Relaxed structures: Ba2MgAu6Al

Films of Ba2MgAu6Al were cut with (10-10) or (11-20) faces. Each has the bulk's composition, and bare surfaces. Indices refer to the conventional cell of the ordered crystal (R-3m). The in-plane lattice was held at the bulk's, and all atoms relaxed.

The (10-10) surface of Ba2MgAu6Al (R-3m), 7.9 Å film, relaxed in r2SCAN:
40
Lattice="6.9013 0 0 0 18.2661 0 0 0 20.5672" pbc="T T F"
Au 2.037 8.33 6.68
Au 4.864 8.33 6.68
Au 0 1.251 7.078
Mg 3.451 6.136 7.265
Al 3.451 15.171 7.294
Ba 3.451 11.26 7.49
Ba 3.451 1.077 7.636
Au 0 9.823 7.642
Au 2.08 4.136 8.445
Au 4.821 4.136 8.445
Au 1.574 14.166 8.627
Au 5.327 14.166 8.627
Al 0 2.803 9.044
Ba 0 6.804 9.019
Mg 0 12.077 9.127
Ba 0 17.09 9.244
Au 3.451 7.997 9.26
Au 3.451 16.454 9.482
Au 1.466 10.045 10.074
Au 5.435 10.045 10.074
Au 1.984 2.132 10.493
Au 4.917 2.132 10.493
Au 0 13.99 11.085
Au 0 4.181 11.307
Ba 3.451 13.354 11.323
Mg 3.451 0.101 11.44
Ba 3.451 5.374 11.548
Al 3.451 9.374 11.524
Au 1.877 16.278 11.941
Au 5.025 16.278 11.941
Au 1.37 8.042 12.122
Au 5.531 8.042 12.122
Au 3.451 2.354 12.925
Ba 0 11.101 12.931
Ba 0 0.917 13.078
Mg 0 6.042 13.302
Al 0 15.273 13.273
Au 3.451 10.926 13.489
Au 1.414 3.848 13.887
Au 5.488 3.848 13.887

The (10-10) surface of Ba2MgAu6Al (R-3m), 7.9 Å film, relaxed in PBEsol:
40
Lattice="6.8576 0 0 0 18.0325 0 0 0 20.5672" pbc="T T F"
Au 2.049 8.238 6.74
Au 4.809 8.238 6.74
Au 0 1.162 7.102
Mg 3.429 6.014 7.3
Al 3.429 14.938 7.284
Ba 3.429 11.114 7.494
Au 0 9.69 7.64
Ba 3.429 1.106 7.735
Au 2.066 4.098 8.594
Au 4.791 4.098 8.594
Au 1.502 14.093 8.636
Au 5.356 14.093 8.636
Al 0 2.709 9.04
Ba 0 6.716 9.001
Mg 0 11.961 9.106
Au 3.429 7.886 9.298
Ba 0 16.957 9.366
Au 3.429 16.202 9.481
Au 1.479 9.94 10.008
Au 5.379 9.94 10.008
Au 1.95 2.081 10.559
Au 4.907 2.081 10.559
Au 0 13.852 11.086
Ba 3.429 13.097 11.201
Au 0 4.135 11.269
Mg 3.429 0.06 11.462
Al 3.429 9.313 11.527
Ba 3.429 5.306 11.566
Au 1.927 15.961 11.931
Au 4.93 15.961 11.931
Au 1.363 7.924 11.973
Au 5.495 7.924 11.973
Ba 0 10.916 12.833
Au 3.429 2.331 12.927
Ba 0 0.907 13.073
Mg 0 6.008 13.267
Al 0 15.116 13.283
Au 3.429 10.86 13.465
Au 1.38 3.783 13.827
Au 5.477 3.783 13.827

The (11-20) surface of Ba2MgAu6Al (R-3m), 10.3 Å film, relaxed in r2SCAN:
30
Lattice="10.0288 -0.0319 0 -0.5074 7.2589 0 0 0 22.6778" pbc="T T F"
Au 5.416 1.268 6.556
Au 4.105 5.959 6.556
Mg 4.761 3.613 7.621
Au 7.379 2.941 7.874
Al -0.254 3.629 7.89
Au 2.142 4.286 7.874
Ba 2.36 0.522 8.094
Ba 7.161 6.705 8.094
Au 5.341 1.649 9.434
Au 4.18 5.578 9.434
Au 9.421 2.043 9.821
Au 0.1 5.184 9.821
Mg 0 0 11.339
Al 5.014 -0.016 11.339
Au 7.444 0.662 11.339
Ba 2.58 3.143 11.339
Ba 6.942 4.084 11.339
Au 2.077 6.565 11.339
Au 9.421 2.043 12.857
Au 0.1 5.184 12.857
Au 5.341 1.649 13.243
Au 4.18 5.578 13.243
Ba 2.36 0.522 14.584
Ba 7.161 6.705 14.584
Au 7.379 2.941 14.804
Al -0.254 3.629 14.788
Au 2.142 4.286 14.804
Mg 4.761 3.613 15.057
Au 5.416 1.268 16.122
Au 4.105 5.959 16.122

The (11-20) surface of Ba2MgAu6Al (R-3m), 10.3 Å film, relaxed in PBEsol:
30
Lattice="9.9415 -0.0004 0 -0.4804 7.1816 0 0 0 22.6778" pbc="T T F"
Au 5.431 1.242 6.618
Au 4.03 5.939 6.618
Mg 4.731 3.591 7.616
Au 7.334 2.889 7.913
Al -0.24 3.591 7.862
Au 2.127 4.292 7.913
Ba 2.338 0.533 8.174
Ba 7.123 6.648 8.174
Au 5.302 1.65 9.448
Au 4.159 5.531 9.448
Au 9.353 2.122 9.866
Au 0.108 5.059 9.866
Mg 0 0 11.339
Al 4.971 0 11.339
Au 7.377 0.734 11.339
Ba 2.597 3.104 11.339
Ba 6.864 4.077 11.339
Au 2.084 6.448 11.339
Au 9.353 2.122 12.812
Au 0.108 5.059 12.812
Au 5.302 1.65 13.23
Au 4.159 5.531 13.23
Ba 2.338 0.533 14.503
Ba 7.123 6.648 14.503
Au 7.334 2.889 14.765
Al -0.24 3.591 14.816
Au 2.127 4.292 14.765
Mg 4.731 3.591 15.062
Au 5.431 1.242 16.06
Au 4.03 5.939 16.06
